KNiTiF7 (Cmcm)

The starting structure is that of RbMnZrF7 (Cmcm), with Mn replaced by Ni, Zr replaced by Ti, and Rb replaced by K.

Method
VASP relaxed the atoms and the lattice in PBE+U, with PBE PAW potentials (F, K_sv, Ti_pv, Ni_pv), a 520 eV cutoff, Gaussian smearing of 0.05 eV, U = 6.2 eV on Ni d and 4×4×3 k-points along the computed cell's own vectors. r2SCAN was run once at that geometry, with no U, from the same starting spins. The spins are collinear and spin–orbit coupling is left out, so no moment has an orbital part. An atom's moment is the part within a sphere round it, so the atoms' moments needn't add up to the cell's. In a test, such moments on V to Ni lay typically 0.2 to 0.4 μB from measured ordered moments. In a test, a search of spin orders like the one below ended with antiparallel spins for three in four known antiferromagnets, and with parallel ones for seven in eight ferromagnets.

Computing times, on virtual CPUs of a shared server
Method | k-points | Work | Runs | Total CPU time
PBE+U (VASP) | 4×4×3 | 1 cell of 20 atoms, relaxed | 4 | 87 min
r2SCAN (VASP) | 4×4×3 | 1 cell of 20 atoms, fixed geometry | 1 | 63 min
A total includes any relaxation, mostly from another method's geometry, and further runs for band edges, spin states, other properties or references, whose cells and meshes can differ.

A machine-learned potential finds that the relaxed structure, once disturbed, distorts and gains about 18 meV per atom or more. The PBE+U formation energy is against the pure elements, each relaxed by the same method but with no U on Ni. It includes the fitted corrections of Wang et al. (2021) that the Materials Project uses: −0.462 eV for each F and −2.541 eV for each Ni. In a test on known compounds, such values lay typically 0.05 eV per atom from measured enthalpies, and over 0.18 in one case of ten. It doesn't show whether the crystal is stable against other compounds.

Structure
The crystal is orthorhombic (Cmcm). Its 20-atom cell in extended XYZ format, in Å:
20
Lattice="3.1675 -5.4313 0 3.1675 5.4313 0 0 0 7.8323" pbc="T T T"
F 4.457 -1.491 5.874
F 1.878 1.491 1.958
F 2.008 1.734 5.874
F 3.167 -3.342 3.854
F 1.878 -1.491 5.874
F 3.167 -3.342 0.063
F 3.167 3.342 7.77
F 4.327 -1.734 1.958
F 4.457 1.491 1.958
F 3.167 -5.367 1.958
F 3.167 5.367 5.874
F 3.167 3.342 3.979
F 4.327 1.734 5.874
F 2.008 -1.734 1.958
K 3.167 0 3.916
K 3.167 0 0
Ti 3.167 -3.411 1.958
Ti 3.167 3.411 5.874
Ni 3.167 3.471 1.958
Ni 3.167 -3.471 5.874

Spin moments in μB, in the same order of atoms:
PBE+U: 0.00 0.00 0.02 0.02 0.00 0.02 0.02 0.02 0.00 0.02 0.02 0.02 0.02 0.02 0.00 0.00 0.02 0.02 1.85 1.85
r2SCAN: 0.01 0.01 0.04 0.02 0.01 0.02 0.02 0.04 0.01 0.03 0.03 0.02 0.04 0.04 0.00 0.00 0.03 0.03 1.78 1.78

Results
Property | Method and value
Net spin moment of the 20-atom cell | PBE+U gives 4.00 μB, r2SCAN gives 4.00 μB
Formation energy | PBE+U gives −3.183 eV/atom
Volume | PBE+U gives 13.47 Å³ per atom

In PBE+U the state given has parallel spins, and a gap at the computed k-points. Its spins started with sizes of 0.6 μB on Ti and 3 μB on Ni. The crystal was first relaxed from a start with parallel spins, and one other pattern of signs was then tried at that geometry. The first state is the one given. The other had antiparallel spins that cancel, and lay within 1 meV per atom of Ni of it, above or below. So small a difference leaves the true order open. The relaxation kept the symmetry of the atoms and their starting spins. Any distortions of under 0.02 Å were then averaged out.